Relaxed structures: Ba2HfO4

Films of Ba2HfO4 with (001) faces were cut to different thicknesses. Each has the bulk's composition, and bare surfaces. Indices refer to the conventional cell of the ordered crystal (I4/mmm). The in-plane lattice was held at the bulk's, and all atoms relaxed.

Ba2HfO4 (I4/mmm), relaxed in PBEsol (Quantum ESPRESSO):
{"group": "I4/mmm", "cell": {"a": 4.15, "c": 13.401}, "sites": [["Ba", "4e", 0, 0, 0.3526], ["Hf", "2a", 0, 0, 0], ["O", "4c", 0, 0.5, 0], ["O", "4e", 0, 0, 0.1566]]}

The (001) surface of Ba2HfO4 (I4/mmm), 6.7 Å film, relaxed in PBEsol (Quantum ESPRESSO):
7
Lattice="4.1502 0 0 0 4.1502 0 0 0 17.1832" pbc="T T F"
O 2.075 2.075 6.517
Ba 0 0 6.614
O 2.075 0 8.592
O 0 2.075 8.592
Hf 2.075 2.075 8.592
Ba 0 0 10.57
O 2.075 2.075 10.666

The (001) surface of Ba2HfO4 (I4/mmm), 13.3 Å film, relaxed in PBEsol (Quantum ESPRESSO):
14
Lattice="4.1502 0 0 0 4.1502 0 0 0 23.8491" pbc="T T F"
O 2.075 2.075 6.498
Ba 0 0 6.605
O 2.075 0 8.555
O 0 2.075 8.555
Hf 2.075 2.075 8.551
Ba 0 0 10.558
O 2.075 2.075 10.675
O 0 0 13.174
Ba 2.075 2.075 13.291
Hf 0 0 15.299
O 2.075 0 15.294
O 0 2.075 15.294
Ba 2.075 2.075 17.245
O 0 0 17.351

The (001) surface of Ba2HfO4 (I4/mmm), 20.0 Å film, relaxed in PBEsol (Quantum ESPRESSO):
21
Lattice="4.1502 0 0 0 4.1502 0 0 0 30.515" pbc="T T F"
O 2.075 2.075 6.48
Ba 0 0 6.586
O 2.075 0 8.537
O 0 2.075 8.537
Hf 2.075 2.075 8.533
Ba 0 0 10.538
O 2.075 2.075 10.656
O 0 0 13.158
Ba 2.075 2.075 13.281
Hf 0 0 15.257
O 2.075 0 15.257
O 0 2.075 15.257
Ba 2.075 2.075 17.234
O 0 0 17.357
O 2.075 2.075 19.859
Ba 0 0 19.976
O 2.075 0 21.978
O 0 2.075 21.978
Hf 2.075 2.075 21.982
Ba 0 0 23.929
O 2.075 2.075 24.035
